Relaxed structures: HfZr4C4P

In HfZr4C4P, every Zr atom was replaced by Ti, V or Ta. Each began in the structure of HfZr4C4P, and the atoms and the lattice relaxed within its symmetry.

HfTi4C4P (I4/mmm), relaxed in PBEsol (VASP):
{"group": "I4/mmm", "cell": {"a": 3.251, "c": 22.086}, "sites": [["C", "4e", 0, 0, 0.1065], ["C", "4e", 0, 0, 0.2972], ["Hf", "2a", 0, 0, 0], ["P", "2b", 0, 0, 0.5], ["Ti", "4e", 0, 0, 0.2024], ["Ti", "4e", 0, 0, 0.3885]]}

HfV4C4P (I4/mmm), unstable to distortion according to a learned potential, relaxed in PBEsol (VASP):
{"group": "I4/mmm", "cell": {"a": 3.18, "c": 21.344}, "sites": [["C", "4e", 0, 0, 0.1085], ["C", "4e", 0, 0, 0.2967], ["Hf", "2a", 0, 0, 0], ["P", "2b", 0, 0, 0.5], ["V", "4e", 0, 0, 0.2034], ["V", "4e", 0, 0, 0.3861]]}

HfTa4C4P (I4/mmm), unstable to distortion according to a learned potential, relaxed in PBEsol (VASP):
{"group": "I4/mmm", "cell": {"a": 3.266, "c": 22.883}, "sites": [["C", "4e", 0, 0, 0.1047], ["C", "4e", 0, 0, 0.2975], ["Hf", "2a", 0, 0, 0], ["P", "2b", 0, 0, 0.5], ["Ta", "4e", 0, 0, 0.2021], ["Ta", "4e", 0, 0, 0.3904]]}

HfTi4C4P (I4/mmm), held on the lattice of HfZr4C4P, relaxed in r2SCAN (VASP):
{"group": "I4/mmm", "cell": {"a": 3.427, "c": 23.983}, "sites": [["C", "4e", 0, 0, 0.1119], ["C", "4e", 0, 0, 0.2961], ["Hf", "2a", 0, 0, 0], ["P", "2b", 0, 0, 0.5], ["Ti", "4e", 0, 0, 0.2039], ["Ti", "4e", 0, 0, 0.3819]]}

HfTi4C4P (I4/mmm), held on the lattice of HfZr4C4P, relaxed in PBEsol (VASP):
{"group": "I4/mmm", "cell": {"a": 3.397, "c": 23.79}, "sites": [["C", "4e", 0, 0, 0.111], ["C", "4e", 0, 0, 0.2962], ["Hf", "2a", 0, 0, 0], ["P", "2b", 0, 0, 0.5], ["Ti", "4e", 0, 0, 0.2038], ["Ti", "4e", 0, 0, 0.3829]]}
